Relaxed structures: TiAl2

The outermost plane of Al on both faces of a (010) film of TiAl2 was replaced by Si, Co or Ir. The film has 12 atoms in its cell. They relaxed, at the in-plane lattice that an earlier step gave it.

A (010) film of TiAl2, about 12 Å thick, relaxed in PBE (Quantum ESPRESSO):
12
Lattice="4.0058 0 0 0 3.9327 0 0 0 23.2731" pbc="T T F"
Al 2.003 0 6.478
Ti 0 1.966 6.759
Al 0 0 8.582
Al 2.003 1.966 8.58
Ti 0 1.966 10.502
Al 2.003 0 10.69
Al 2.003 1.966 12.584
Ti 0 0 12.771
Al 2.003 0 14.694
Al 0 1.966 14.691
Ti 0 0 16.514
Al 2.003 1.966 16.795

A (010) film of TiAl2, about 12 Å thick, with Si for the outermost Al, relaxed in PBE (Quantum ESPRESSO):
12
Lattice="4.0058 0 0 0 3.9327 0 0 0 23.3291" pbc="T T F"
Si 2.003 0 6.616
Ti 0 1.966 6.762
Al 0 0 8.628
Al 2.003 1.966 8.621
Ti 0 1.966 10.517
Al 2.003 0 10.729
Al 2.003 1.966 12.6
Ti 0 0 12.812
Al 2.003 0 14.708
Al 0 1.966 14.701
Ti 0 0 16.567
Si 2.003 1.966 16.713

A (010) film of TiAl2, about 12 Å thick, with Co for the outermost Al, spin-polarized, relaxed in PBE (Quantum ESPRESSO):
12
Lattice="4.0058 0 0 0 3.9327 0 0 0 23.3291" pbc="T T F"
Ti 0 1.966 6.649
Co 2.003 0 6.978
Al 0 0 8.525
Al 2.003 1.966 8.522
Ti 0 1.966 10.55
Al 2.003 0 10.69
Al 2.003 1.966 12.639
Ti 0 0 12.779
Al 2.003 0 14.807
Al 0 1.966 14.804
Co 2.003 1.966 16.351
Ti 0 0 16.68

A (010) film of TiAl2, about 12 Å thick, with Ir for the outermost Al, relaxed in PBE (Quantum ESPRESSO):
12
Lattice="4.0058 0 0 0 3.9327 0 0 0 23.3291" pbc="T T F"
Ti 0 1.966 6.537
Ir 2.003 0 6.852
Al 0 0 8.516
Al 2.003 1.966 8.517
Ti 0 1.966 10.528
Al 2.003 0 10.699
Al 2.003 1.966 12.63
Ti 0 0 12.801
Al 2.003 0 14.812
Al 0 1.966 14.813
Ir 2.003 1.966 16.477
Ti 0 0 16.792
